Computed properties of TaMoSe4 (P-3m1)

TaMoSe4 was modelled from WMoSe4 (P-3m1; itself made from MoSe2 by substitution) by replacing W by Ta.

How was it computed?
PBE+D3(BJ): plane-wave DFT (VASP), gave the structure

Computing times, on virtual CPUs of a shared server
Method | k-points | One run
PBE+D3(BJ) (VASP) | 12×12×2 | 5 min on 4 CPUs
One run is the wall time to compute the 12-atom cell from scratch, at fixed geometry with those k-points, plus any analysis of its bands, orbitals and charges, which differs between methods.

The density of states is a broadened average over interpolated bands, and can be 20% or more from the value at the Fermi level itself.

What does the calculation predict?
Formation energy (eV/atom): PBE+D3(BJ) gives −0.728
Volume per atom (Å³): PBE+D3(BJ) gives 20.56
Density of states within 0.4 eV of E_F (states/eV per atom): PBE+D3(BJ) gives 0.35

It has no band gap in PBE+D3(BJ), and the states at the Fermi level are mainly Ta d and Se p.

What has been measured?
A sample of this composition has been made, with a cell that fits R3m (Hotje et al., 2005).

Where are the atoms?
The crystal is trigonal (P-3m1). Its primitive cell in extended XYZ format, in Å:
12
Lattice="3.3537 0 0 -1.6768 2.9044 0 0 0 25.3347" pbc="T T T"
Se 0 1.936 4.789
Se 1.677 0.968 23.843
Se 0 1.936 1.492
Se 1.677 0.968 20.546
Se 0 1.936 17.571
Se 1.677 0.968 11.178
Se 0 1.936 14.157
Se 1.677 0.968 7.763
Mo 1.677 0.968 3.139
Mo 0 1.936 22.196
Ta 1.677 0.968 15.863
Ta 0 1.936 9.471